Relaxed structures: CuInS2

In CuInS2, one S atom in 16 was replaced by P, As or Br. All runs used one cell of 32 atoms, in which the atoms and the lattice relaxed.

CuInS2 (P-4m2), relaxed in N12 (VASP):
{"group": "P-4m2", "cell": {"a": 3.902, "c": 5.462}, "sites": [["Cu", "1a", 0, 0, 0], ["In", "1c", 0.5, 0.5, 0.5], ["S", "2g", 0, 0.5, 0.225]]}

P substituting for S in CuInS2 (P-4m2), 1 in 16, relaxed in r2SCAN (our DFT code):
{"group": "Fmm2", "cell": {"a": 15.702, "b": 15.757, "c": 10.993}, "sites": [["Cu", "8d", 0.1247, 0, 0.1269], ["Cu", "8d", 0.1249, 0, 0.6238], ["Cu", "16e", 0.124, 0.2497, 0.1259], ["In", "8c", 0, 0.1194, 0.37], ["In", "8c", 0, 0.125, 0.8764], ["In", "16e", 0.2482, 0.1255, 0.3753], ["P", "4a", 0, 0, 0.2251], ["S", "4a", 0, 0, 0.7375], ["S", "8b", 0.25, 0.25, 0.2356], ["S", "8c", 0, 0.249, 0.7387], ["S", "8d", 0.2491, 0, 0.7366], ["S", "16e", 0.1243, 0.1258, 0.5153], ["S", "16e", 0.1263, 0.1253, 0.0138]]}

P substituting for S in CuInS2 (P-4m2), 1 in 16, relaxed in PBEsol (our DFT code):
{"group": "Fmm2", "cell": {"a": 15.582, "b": 15.631, "c": 10.917}, "sites": [["Cu", "8d", 0.1246, 0, 0.6238], ["Cu", "8d", 0.126, 0, 0.1258], ["Cu", "16e", 0.124, 0.2497, 0.1261], ["In", "8c", 0, 0.1191, 0.3701], ["In", "8c", 0, 0.1249, 0.8766], ["In", "16e", 0.2482, 0.1256, 0.3754], ["P", "4a", 0, 0, 0.2226], ["S", "4a", 0, 0, 0.7354], ["S", "8b", 0.25, 0.25, 0.2335], ["S", "8c", 0, 0.2491, 0.7368], ["S", "8d", 0.2488, 0, 0.7347], ["S", "16e", 0.1241, 0.1258, 0.5173], ["S", "16e", 0.1263, 0.1253, 0.0161]]}

P substituting for S in CuInS2 (P-4m2), 1 in 16, relaxed in N12 (VASP):
{"group": "Fmm2", "cell": {"a": 15.585, "b": 15.64, "c": 10.932}, "sites": [["Cu", "8d", 0.125, 0, 0.6241], ["Cu", "8d", 0.1252, 0, 0.1264], ["Cu", "16e", 0.124, 0.25, 0.1259], ["In", "8c", 0, 0.1194, 0.3701], ["In", "8c", 0, 0.1251, 0.8761], ["In", "16e", 0.2484, 0.1256, 0.3755], ["P", "4a", 0, 0, 0.2261], ["S", "4a", 0, 0, 0.7388], ["S", "8b", 0.25, 0.25, 0.2372], ["S", "8c", 0, 0.2491, 0.7399], ["S", "8d", 0.2493, 0, 0.7382], ["S", "16e", 0.1244, 0.1257, 0.5139], ["S", "16e", 0.1261, 0.1254, 0.0125]]}

As substituting for S in CuInS2 (P-4m2), 1 in 16, relaxed in r2SCAN (our DFT code):
{"group": "Fmm2", "cell": {"a": 15.73, "b": 15.799, "c": 11.023}, "sites": [["As", "4a", 0, 0, 0.2211], ["Cu", "8d", 0.1244, 0, 0.6241], ["Cu", "8d", 0.1318, 0, 0.1201], ["Cu", "16e", 0.1238, 0.2497, 0.127], ["In", "8c", 0, 0.1212, 0.3729], ["In", "8c", 0, 0.1246, 0.8766], ["In", "16e", 0.2476, 0.1259, 0.3752], ["S", "4a", 0, 0, 0.738], ["S", "8b", 0.25, 0.25, 0.2358], ["S", "8c", 0, 0.2484, 0.7395], ["S", "8d", 0.2479, 0, 0.7378], ["S", "16e", 0.1248, 0.126, 0.5166], ["S", "16e", 0.1268, 0.1262, 0.013]]}

As substituting for S in CuInS2 (P-4m2), 1 in 16, relaxed in PBEsol (our DFT code):
{"group": "Fmm2", "cell": {"a": 15.614, "b": 15.672, "c": 10.946}, "sites": [["As", "4a", 0, 0, 0.2183], ["Cu", "8d", 0.1241, 0, 0.624], ["Cu", "8d", 0.1331, 0, 0.119], ["Cu", "16e", 0.1239, 0.2497, 0.1272], ["In", "8c", 0, 0.1209, 0.373], ["In", "8c", 0, 0.1246, 0.8767], ["In", "16e", 0.2476, 0.126, 0.3753], ["S", "4a", 0, 0, 0.736], ["S", "8b", 0.25, 0.25, 0.2336], ["S", "8c", 0, 0.2485, 0.7376], ["S", "8d", 0.2474, 0, 0.736], ["S", "16e", 0.1246, 0.126, 0.5187], ["S", "16e", 0.1268, 0.1262, 0.0153]]}

As substituting for S in CuInS2 (P-4m2), 1 in 16, relaxed in N12 (VASP):
{"group": "Fmm2", "cell": {"a": 15.605, "b": 15.691, "c": 10.963}, "sites": [["As", "4a", 0, 0, 0.2207], ["Cu", "8d", 0.1248, 0, 0.6244], ["Cu", "8d", 0.1326, 0, 0.1189], ["Cu", "16e", 0.1239, 0.25, 0.6271], ["In", "8c", 0, 0.1212, 0.3731], ["In", "8c", 0, 0.1247, 0.876], ["In", "16e", 0.2478, 0.1261, 0.3756], ["S", "4a", 0, 0, 0.7392], ["S", "8b", 0.25, 0.25, 0.2375], ["S", "8c", 0, 0.2485, 0.7408], ["S", "8d", 0.2483, 0, 0.7397], ["S", "16e", 0.1249, 0.1259, 0.5154], ["S", "16e", 0.1264, 0.1263, 0.0118]]}

Br substituting for S in CuInS2 (P-4m2), 1 in 16, relaxed in r2SCAN (our DFT code):
{"group": "Fmm2", "cell": {"a": 15.913, "b": 15.954, "c": 11.015}, "sites": [["Br", "4a", 0, 0, 0.004], ["Cu", "8c", 0, 0.1246, 0.6235], ["Cu", "8c", 0, 0.1494, 0.1543], ["Cu", "16e", 0.2497, 0.1256, 0.6225], ["In", "8d", 0.123, 0, 0.3762], ["In", "8d", 0.1396, 0, 0.8586], ["In", "16e", 0.1257, 0.2499, 0.8757], ["S", "4a", 0, 0, 0.5162], ["S", "8b", 0.25, 0.25, 0.0138], ["S", "8c", 0, 0.248, 0.5126], ["S", "8d", 0.2483, 0, 0.5157], ["S", "16e", 0.1248, 0.1276, 0.7322], ["S", "16e", 0.1271, 0.125, 0.2373]]}

Br substituting for S in CuInS2 (P-4m2), 1 in 16, relaxed in PBEsol (our DFT code):
{"group": "Fmm2", "cell": {"a": 15.786, "b": 15.806, "c": 10.941}, "sites": [["Br", "4a", 0, 0, 0.0086], ["Cu", "8c", 0, 0.1247, 0.6234], ["Cu", "8c", 0, 0.1463, 0.1512], ["Cu", "16e", 0.2495, 0.1255, 0.6229], ["In", "8d", 0.1231, 0, 0.3763], ["In", "8d", 0.1393, 0, 0.8596], ["In", "16e", 0.1256, 0.25, 0.8756], ["S", "4a", 0, 0, 0.5181], ["S", "8b", 0.25, 0.25, 0.0159], ["S", "8c", 0, 0.248, 0.5145], ["S", "8d", 0.2483, 0, 0.518], ["S", "16e", 0.1246, 0.1276, 0.7302], ["S", "16e", 0.1272, 0.1249, 0.2351]]}

Br substituting for S in CuInS2 (P-4m2), 1 in 16, relaxed in N12 (VASP):
{"group": "Fmm2", "cell": {"a": 15.81, "b": 15.822, "c": 10.963}, "sites": [["Br", "4a", 0, 0, 0.004], ["Cu", "8c", 0, 0.1246, 0.6238], ["Cu", "8c", 0, 0.149, 0.1529], ["Cu", "16e", 0.2498, 0.1256, 0.6227], ["In", "8d", 0.1228, 0, 0.3761], ["In", "8d", 0.1395, 0, 0.8589], ["In", "16e", 0.1257, 0.2498, 0.8758], ["S", "4a", 0, 0, 0.5146], ["S", "8b", 0.25, 0.25, 0.0124], ["S", "8c", 0, 0.2479, 0.5111], ["S", "8d", 0.2479, 0, 0.5139], ["S", "16e", 0.125, 0.1277, 0.7335], ["S", "16e", 0.1268, 0.1251, 0.2387]]}

Br substituting for S in CuInS2 (P-4m2), 1 in 16, relaxed in HSE06 (our DFT code):
{"group": "Fmm2", "cell": {"a": 15.983, "b": 16.057, "c": 11.06}, "sites": [["Br", "4a", 0, 0, 0.0014], ["Cu", "8c", 0, 0.1247, 0.6233], ["Cu", "8c", 0, 0.1485, 0.1523], ["Cu", "16e", 0.25, 0.1257, 0.1227], ["In", "8d", 0.123, 0, 0.376], ["In", "8d", 0.1397, 0, 0.8578], ["In", "16e", 0.126, 0.25, 0.3759], ["S", "4a", 0, 0, 0.5129], ["S", "8b", 0.25, 0.25, 0.0114], ["S", "8c", 0, 0.2481, 0.5094], ["S", "8d", 0.2483, 0, 0.5123], ["S", "16e", 0.125, 0.1278, 0.7358], ["S", "16e", 0.1268, 0.125, 0.2408]]}
